Relaxed structures: ZrV2B2

In ZrV2B2, one V atom in 10 was replaced by Nb, Mo or Ta. All runs used one cell of 25 atoms, in which the atoms and the lattice relaxed.

ZrV2B2 (I4/mmm), relaxed in r2SCAN (our DFT code):
{"group": "I4/mmm", "cell": {"a": 3.417, "c": 9.967}, "sites": [["B", "4e", 0, 0, 0.411], ["V", "4d", 0, 0.5, 0.25], ["Zr", "2a", 0, 0, 0]]}

ZrV2B2 (I4/mmm), relaxed in N12 (VASP):
{"group": "I4/mmm", "cell": {"a": 3.387, "c": 9.931}, "sites": [["B", "4e", 0, 0, 0.4105], ["V", "4d", 0, 0.5, 0.25], ["Zr", "2a", 0, 0, 0]]}

ZrV2B2 (I4/mmm), relaxed in r2SCAN+SOC (our DFT code):
{"group": "I4/mmm", "cell": {"a": 3.417, "c": 9.967}, "sites": [["B", "4e", 0, 0, 0.411], ["V", "4d", 0, 0.5, 0.25], ["Zr", "2a", 0, 0, 0]]}

ZrV2B2 (I4/mmm), relaxed in HSE06 (our DFT code):
{"group": "I4/mmm", "cell": {"a": 3.399, "c": 9.945}, "sites": [["B", "4e", 0, 0, 0.4106], ["V", "4d", 0, 0.5, 0.25], ["Zr", "2a", 0, 0, 0]]}

Nb substituting for V in ZrV2B2 (I4/mmm), 1 in 10, relaxed in r2SCAN (our DFT code):
{"group": "I-4", "cell": {"a": 7.692, "c": 10.025}, "sites": [["B", "4e", 0, 0, 0.4117], ["B", "8g", 0.0998, 0.7006, 0.9107], ["B", "8g", 0.1022, 0.7044, 0.0867], ["Nb", "2c", 0, 0.5, 0.25], ["V", "2d", 0, 0.5, 0.75], ["V", "8g", 0.1015, 0.1909, 0.2507], ["V", "8g", 0.103, 0.2018, 0.75], ["Zr", "2a", 0, 0, 0], ["Zr", "8g", 0.0996, 0.7005, 0.5008]]}

Nb substituting for V in ZrV2B2 (I4/mmm), 1 in 10, relaxed in PBEsol (our DFT code):
{"group": "I-4", "cell": {"a": 7.627, "c": 9.964}, "sites": [["B", "4e", 0, 0, 0.4113], ["B", "8g", 0.0997, 0.7005, 0.9104], ["B", "8g", 0.1023, 0.7045, 0.0871], ["Nb", "2c", 0, 0.5, 0.25], ["V", "2d", 0, 0.5, 0.75], ["V", "8g", 0.1015, 0.1908, 0.2506], ["V", "8g", 0.1034, 0.2018, 0.75], ["Zr", "2a", 0, 0, 0], ["Zr", "8g", 0.0996, 0.7005, 0.5007]]}

Nb substituting for V in ZrV2B2 (I4/mmm), 1 in 10, relaxed in N12 (VASP):
{"group": "I-4", "cell": {"a": 7.622, "c": 9.987}, "sites": [["B", "4e", 0, 0, 0.4111], ["B", "8g", 0.0996, 0.7003, 0.9103], ["B", "8g", 0.1019, 0.704, 0.0874], ["Nb", "2c", 0, 0.5, 0.25], ["V", "2d", 0, 0.5, 0.75], ["V", "8g", 0.1016, 0.1905, 0.2505], ["V", "8g", 0.1031, 0.2018, 0.7499], ["Zr", "2a", 0, 0, 0], ["Zr", "8g", 0.0998, 0.7007, 0.5008]]}

Nb substituting for V in ZrV2B2 (I4/mmm), 1 in 10, relaxed in r2SCAN+SOC (our DFT code):
{"group": "I-4", "cell": {"a": 7.691, "c": 10.028}, "sites": [["B", "4e", 0, 0, 0.4117], ["B", "8g", 0.0998, 0.7006, 0.9108], ["B", "8g", 0.1022, 0.7043, 0.0867], ["Nb", "2c", 0, 0.5, 0.25], ["V", "2d", 0, 0.5, 0.75], ["V", "8g", 0.1015, 0.1908, 0.2507], ["V", "8g", 0.1031, 0.2018, 0.75], ["Zr", "2a", 0, 0, 0], ["Zr", "8g", 0.0996, 0.7004, 0.5008]]}

Nb substituting for V in ZrV2B2 (I4/mmm), 1 in 10, relaxed in HSE06 (our DFT code):
{"group": "I-4", "cell": {"a": 7.654, "c": 10.001}, "sites": [["B", "4e", 0, 0, 0.4113], ["B", "8g", 0.0999, 0.7007, 0.9104], ["B", "8g", 0.1024, 0.7045, 0.0873], ["Nb", "2c", 0, 0.5, 0.25], ["V", "2d", 0, 0.5, 0.75], ["V", "8g", 0.1016, 0.1904, 0.2506], ["V", "8g", 0.1024, 0.2019, 0.7501], ["Zr", "2a", 0, 0, 0], ["Zr", "8g", 0.0995, 0.7004, 0.5007]]}

Mo substituting for V in ZrV2B2 (I4/mmm), 1 in 10, relaxed in r2SCAN (our DFT code):
{"group": "I-4", "cell": {"a": 7.67, "c": 9.99}, "sites": [["B", "4e", 0, 0, 0.4111], ["B", "8g", 0.0994, 0.7003, 0.9108], ["B", "8g", 0.101, 0.7021, 0.0879], ["Mo", "2c", 0, 0.5, 0.25], ["V", "2d", 0, 0.5, 0.75], ["V", "8g", 0.1009, 0.1946, 0.2502], ["V", "8g", 0.1032, 0.2013, 0.75], ["Zr", "2a", 0, 0, 0], ["Zr", "8g", 0.0996, 0.7005, 0.5006]]}

Mo substituting for V in ZrV2B2 (I4/mmm), 1 in 10, relaxed in PBEsol (our DFT code):
{"group": "I-4", "cell": {"a": 7.607, "c": 9.932}, "sites": [["B", "4e", 0, 0, 0.4108], ["B", "8g", 0.0993, 0.7002, 0.9105], ["B", "8g", 0.101, 0.7021, 0.0884], ["Mo", "2c", 0, 0.5, 0.25], ["V", "2d", 0, 0.5, 0.75], ["V", "8g", 0.1008, 0.1942, 0.2502], ["V", "8g", 0.1033, 0.2014, 0.75], ["Zr", "2a", 0, 0, 0], ["Zr", "8g", 0.0996, 0.7005, 0.5005]]}

Mo substituting for V in ZrV2B2 (I4/mmm), 1 in 10, relaxed in N12 (VASP):
{"group": "I-4", "cell": {"a": 7.604, "c": 9.955}, "sites": [["B", "4e", 0, 0, 0.4105], ["B", "8g", 0.0993, 0.7, 0.9103], ["B", "8g", 0.1008, 0.7018, 0.0886], ["Mo", "2c", 0, 0.5, 0.25], ["V", "2d", 0, 0.5, 0.75], ["V", "8g", 0.1011, 0.1941, 0.2501], ["V", "8g", 0.1031, 0.2013, 0.75], ["Zr", "2a", 0, 0, 0], ["Zr", "8g", 0.0998, 0.7007, 0.5007]]}

Mo substituting for V in ZrV2B2 (I4/mmm), 1 in 10, relaxed in r2SCAN+SOC (our DFT code):
{"group": "I-4", "cell": {"a": 7.669, "c": 9.992}, "sites": [["B", "4e", 0, 0, 0.4111], ["B", "8g", 0.0994, 0.7003, 0.9109], ["B", "8g", 0.101, 0.7021, 0.0879], ["Mo", "2c", 0, 0.5, 0.25], ["V", "2d", 0, 0.5, 0.75], ["V", "8g", 0.1009, 0.1946, 0.2502], ["V", "8g", 0.1032, 0.2013, 0.75], ["Zr", "2a", 0, 0, 0], ["Zr", "8g", 0.0996, 0.7005, 0.5006]]}

Mo substituting for V in ZrV2B2 (I4/mmm), 1 in 10, relaxed in HSE06 (our DFT code):
{"group": "I-4", "cell": {"a": 7.631, "c": 9.963}, "sites": [["B", "4e", 0, 0, 0.4106], ["B", "8g", 0.0994, 0.7003, 0.9105], ["B", "8g", 0.1011, 0.7023, 0.0884], ["Mo", "2c", 0, 0.5, 0.25], ["V", "2d", 0, 0.5, 0.75], ["V", "8g", 0.1014, 0.1946, 0.2502], ["V", "8g", 0.1033, 0.2014, 0.75], ["Zr", "2a", 0, 0, 0], ["Zr", "8g", 0.0995, 0.7005, 0.5006]]}

Ta substituting for V in ZrV2B2 (I4/mmm), 1 in 10, relaxed in r2SCAN (our DFT code):
{"group": "I-4", "cell": {"a": 7.696, "c": 10.019}, "sites": [["B", "4e", 0, 0, 0.4118], ["B", "8g", 0.0993, 0.7004, 0.9111], ["B", "8g", 0.1013, 0.703, 0.0875], ["Ta", "2c", 0, 0.5, 0.25], ["V", "2d", 0, 0.5, 0.75], ["V", "8g", 0.1019, 0.1888, 0.2506], ["V", "8g", 0.1033, 0.2022, 0.7499], ["Zr", "2a", 0, 0, 0], ["Zr", "8g", 0.0998, 0.7005, 0.5006]]}

Ta substituting for V in ZrV2B2 (I4/mmm), 1 in 10, relaxed in PBEsol (our DFT code):
{"group": "I-4", "cell": {"a": 7.632, "c": 9.961}, "sites": [["B", "4e", 0, 0, 0.4115], ["B", "8g", 0.0992, 0.7003, 0.9108], ["B", "8g", 0.1015, 0.7034, 0.0878], ["Ta", "2c", 0, 0.5, 0.25], ["V", "2d", 0, 0.5, 0.75], ["V", "8g", 0.102, 0.1887, 0.2506], ["V", "8g", 0.1036, 0.2023, 0.7498], ["Zr", "2a", 0, 0, 0], ["Zr", "8g", 0.0998, 0.7006, 0.5006]]}

Ta substituting for V in ZrV2B2 (I4/mmm), 1 in 10, relaxed in N12 (VASP):
{"group": "I-4", "cell": {"a": 7.627, "c": 9.983}, "sites": [["B", "4e", 0, 0, 0.4113], ["B", "8g", 0.0993, 0.7001, 0.9107], ["B", "8g", 0.1012, 0.7029, 0.0882], ["Ta", "2c", 0, 0.5, 0.25], ["V", "2d", 0, 0.5, 0.75], ["V", "8g", 0.102, 0.1886, 0.2504], ["V", "8g", 0.1032, 0.2022, 0.7498], ["Zr", "2a", 0, 0, 0], ["Zr", "8g", 0.1001, 0.7008, 0.5008]]}

Ta substituting for V in ZrV2B2 (I4/mmm), 1 in 10, relaxed in r2SCAN+SOC (our DFT code):
{"group": "I-4", "cell": {"a": 7.695, "c": 10.02}, "sites": [["B", "4e", 0, 0, 0.4118], ["B", "8g", 0.0993, 0.7004, 0.9112], ["B", "8g", 0.1013, 0.7029, 0.0875], ["Ta", "2c", 0, 0.5, 0.25], ["V", "2d", 0, 0.5, 0.75], ["V", "8g", 0.102, 0.1888, 0.2506], ["V", "8g", 0.1033, 0.2023, 0.7499], ["Zr", "2a", 0, 0, 0], ["Zr", "8g", 0.0998, 0.7005, 0.5006]]}

Ta substituting for V in ZrV2B2 (I4/mmm), 1 in 10, relaxed in HSE06 (our DFT code):
{"group": "I-4", "cell": {"a": 7.659, "c": 9.998}, "sites": [["B", "4e", 0, 0, 0.4114], ["B", "8g", 0.0994, 0.7005, 0.9107], ["B", "8g", 0.1016, 0.7034, 0.0877], ["Ta", "2c", 0, 0.5, 0.25], ["V", "2d", 0, 0.5, 0.75], ["V", "8g", 0.1017, 0.1881, 0.2505], ["V", "8g", 0.1025, 0.2022, 0.75], ["Zr", "2a", 0, 0, 0], ["Zr", "8g", 0.0997, 0.7005, 0.5007]]}
